Relaxed structures: BaAl2TiO6

In BaAl2TiO6, one Al atom in 8 was replaced by Ni or Ge. All runs used one cell of 40 atoms, in which the atoms and the lattice relaxed.

Ni substituting for Al in BaAl2TiO6 (R-3), 1 in 8, spin-polarized, relaxed in PBE (VASP):
{"group": "R3", "cell": {"a": 10.063, "c": 19.006}, "sites": [["Al", "3a", 0, 0, 0.6732], ["Al", "9b", 0.0009, 0.5004, 0.327], ["Al", "9b", 0.0016, 0.5015, 0.673], ["Ba", "3a", 0, 0, 0.4997], ["Ba", "9b", 0.0016, 0.4988, 0.4993], ["Ni", "3a", 0, 0, 0.3313], ["O", "9b", 0.0016, 0.8306, 0.9469], ["O", "9b", 0.0017, 0.8376, 0.6136], ["O", "9b", 0.0021, 0.3378, 0.6136], ["O", "9b", 0.0047, 0.1688, 0.7191], ["O", "9b", 0.005, 0.6695, 0.7196], ["O", "9b", 0.1648, 0.4956, 0.7192], ["O", "9b", 0.1654, 0.6728, 0.9469], ["O", "9b", 0.1665, 0.4961, 0.055], ["Ti", "3a", 0, 0, 0.9995], ["Ti", "9b", 0.0015, 0.501, 0.9989]]}

Ge substituting for Al in BaAl2TiO6 (R-3), 1 in 8, spin-polarized, relaxed in PBE (VASP):
{"group": "R3", "cell": {"a": 10.108, "c": 19.018}, "sites": [["Al", "3a", 0, 0, 0.6729], ["Al", "9b", 0.0021, 0.5007, 0.673], ["Al", "9b", 0.1665, 0.833, 0.66], ["Ba", "3a", 0, 0, 0.5011], ["Ba", "9b", 0.0021, 0.5016, 0.4996], ["Ge", "3a", 0, 0, 0.3266], ["O", "9b", 0.0025, 0.8312, 0.9475], ["O", "9b", 0.0029, 0.3304, 0.9476], ["O", "9b", 0.0042, 0.6679, 0.7191], ["O", "9b", 0.0042, 0.84, 0.6136], ["O", "9b", 0.0069, 0.1688, 0.7197], ["O", "9b", 0.1649, 0.4955, 0.7198], ["O", "9b", 0.165, 0.0038, 0.3864], ["O", "9b", 0.1688, 0.1636, 0.2795], ["Ti", "3a", 0, 0, 0.0008], ["Ti", "9b", 0.1688, 0.3384, 0.3338]]}
